Relaxed structures: CdNiTiTe4

One point defect at a time was put into a sheet of CdNiTiTe4: Cd-on-Te antisite (next to 3 Ni and 3 Ti); Cd vacancy. The perfect cell has 28 atoms. Its lattice was held, and the atoms relaxed.

A sheet of CdNiTiTe4, spin-polarized, relaxed in PBE (VASP):
28
Lattice="7.6335 0 0 -3.8168 6.6108 0 0 0 23.6032" pbc="T T F"
Te 0 0 6.429
Te 3.817 0 6.429
Te -1.908 3.305 6.429
Te 1.908 3.305 6.429
Cd 1.908 1.102 8.327
Cd 5.725 1.102 8.327
Cd 0 4.407 8.327
Cd 3.817 4.407 8.327
Te 0 2.204 10.615
Te 3.817 2.204 10.615
Te -1.908 5.509 10.615
Te 1.908 5.509 10.615
Ni 0 0 11.968
Ni 3.817 0 11.968
Ni -1.908 3.305 11.968
Ni 1.908 3.305 11.968
Te 1.908 1.102 13.646
Te 5.725 1.102 13.646
Te 0 4.407 13.646
Te 3.817 4.407 13.646
Ti 0 2.204 15.509
Ti 3.817 2.204 15.509
Ti -1.908 5.509 15.509
Ti 1.908 5.509 15.509
Te 0 0 17.165
Te 3.817 0 17.165
Te -1.908 3.305 17.165
Te 1.908 3.305 17.165

A neutral Cd-on-Te antisite (next to 3 Ni and 3 Ti) in a sheet of CdNiTiTe4, 28-atom cell, spin-polarized, relaxed in PBE (VASP):
28
Lattice="7.6335 0 0 -3.8168 6.6108 0 0 0 23.6032" pbc="T T F"
Te 0.07 0.04 6.425
Te 3.747 0.04 6.425
Te 1.908 3.225 6.425
Te -1.908 3.305 6.554
Cd 5.725 1.054 8.304
Cd 0.041 4.431 8.304
Cd 3.776 4.431 8.304
Cd 1.908 1.102 8.431
Te 1.908 5.509 10.428
Te 0.061 2.168 10.737
Te 3.755 2.168 10.737
Te -1.908 5.58 10.737
Ni -1.908 3.305 11.942
Ni 1.908 3.422 12.028
Ni 0.101 6.553 12.028
Ni 3.716 6.553 12.028
Cd 1.908 1.102 13.502
Te 5.725 1.131 13.616
Te -0.025 4.393 13.616
Te 3.842 4.393 13.616
Ti -0.093 2.258 15.48
Ti 3.91 2.258 15.48
Ti -1.908 5.401 15.48
Ti 1.908 5.509 15.51
Te 0.016 0.009 17.082
Te 3.801 0.009 17.082
Te 1.908 3.287 17.082
Te -1.908 3.305 17.256

A neutral Cd vacancy in a sheet of CdNiTiTe4, 28-atom cell, spin-polarized, relaxed in PBE (VASP):
27
Lattice="7.6335 0 0 -3.8168 6.6108 0 0 0 23.6032" pbc="T T F"
Te -1.908 3.305 6.299
Te 0.384 0.222 6.608
Te 3.433 0.222 6.608
Te 1.908 2.862 6.608
Cd 5.725 1.175 8.284
Cd -0.064 4.37 8.284
Cd 3.881 4.37 8.284
Te -0.056 2.236 10.614
Te 3.872 2.236 10.614
Te -1.908 5.445 10.614
Te 1.908 5.509 10.553
Ni 0.004 0.002 11.866
Ni 3.813 0.002 11.866
Ni 1.908 3.301 11.866
Ni -1.908 3.305 12.01
Te 1.908 1.102 13.616
Te 5.725 1.059 13.666
Te 0.037 4.429 13.666
Te 3.78 4.429 13.666
Ti -0.003 2.205 15.49
Ti 3.82 2.205 15.49
Ti -1.908 5.505 15.49
Ti 1.908 5.509 15.564
Te -1.908 3.305 17.146
Te 0.018 0.01 17.172
Te 3.799 0.01 17.172
Te 1.908 3.285 17.172
